Relaxed structures: TiV2NbO8

Shear strain was applied to TiV2NbO8 between [010] and [100]. The strain is the decrease of the right angle between them, in hundredths of a radian. Indices refer to the conventional cell of the ordered crystal (Pm). Only the atoms relaxed in the strained cells.

TiV2NbO8 (Pm), spin-polarized, relaxed in PBE (GPAW):
{"group": "Pm", "cell": {"a": 6.005, "b": 3.889, "c": 8.898, "beta": 90.02}, "sites": [["Nb", "1a", 0.0009, 0, 0.8671], ["O", "1a", 0.2503, 0, 0.7476], ["O", "1a", 0.4985, 0, 0.4101], ["O", "1a", 0.7547, 0, 0.7444], ["O", "1a", 0.9984, 0, 0.0897], ["O", "1b", 0.0001, 0.5, 0.9186], ["O", "1b", 0.2491, 0.5, 0.2534], ["O", "1b", 0.5001, 0.5, 0.5835], ["O", "1b", 0.7491, 0.5, 0.254], ["Ti", "1a", 0.5008, 0, 0.6217], ["V", "1b", 0.4991, 0.5, 0.3631], ["V", "1b", 0.9989, 0.5, 0.1468]]}

TiV2NbO8 (Pm), +2.25% shear strain between [010] and [100], spin-polarized, relaxed in PBE (GPAW) (doubtful: the cells may differ in a second way, such as a distortion that only some of them made, so their differences needn't come from the stated change):
12
Lattice="0.0677 6.0043 0.0003 3.8885 0.0437 0 0 -0.0023 -8.9012" pbc="T T T"
O 1.944 0.033 -8.173
Nb 3.888 0.089 -7.714
O 3.903 1.654 -6.749
O 3.94 4.685 -6.531
Ti 3.922 3.091 -5.539
O 1.978 3.044 -5.197
O 0.035 2.919 -3.658
V 1.979 2.97 -3.235
O 1.994 4.471 -2.274
O 1.964 1.467 -2.243
V 2.012 5.97 -1.304
O 0.068 5.924 -0.79

TiV2NbO8 (Pm), +4.5% shear strain between [010] and [100], spin-polarized, relaxed in PBE (GPAW) (doubtful: the cells may differ in a second way, such as a distortion that only some of them made, so their differences needn't come from the stated change):
12
Lattice="0.1354 6.0043 0.0003 3.8885 0.0873 0 0 -0.0023 -8.9012" pbc="T T T"
O 1.944 0.055 -8.174
Nb 3.887 0.132 -7.714
O 3.917 1.696 -6.748
O 3.991 4.727 -6.533
Ti 3.954 3.134 -5.539
O 2.011 3.065 -5.195
O 0.069 2.921 -3.658
V 2.013 2.992 -3.234
O 2.045 4.493 -2.273
O 1.982 1.49 -2.244
V 2.081 5.993 -1.304
O 0.137 5.926 -0.79

TiV2NbO8 (Pm), +6.75% shear strain between [010] and [100], spin-polarized, relaxed in PBE (GPAW) (doubtful: the cells may differ in a second way, such as a distortion that only some of them made, so their differences needn't come from the stated change):
12
Lattice="0.203 6.0043 0.0003 3.8885 0.131 0 -0.0001 -0.0023 -8.9012" pbc="T T T"
O 1.944 0.077 -8.175
Nb 3.886 0.176 -7.714
O 3.932 1.739 -6.747
O 4.042 4.77 -6.533
Ti 3.987 3.178 -5.539
O 2.045 3.087 -5.194
O 0.104 2.92 -3.659
V 2.048 3.014 -3.234
O 2.095 4.515 -2.273
O 2.002 1.512 -2.244
V 2.149 6.015 -1.304
O 0.206 5.926 -0.789
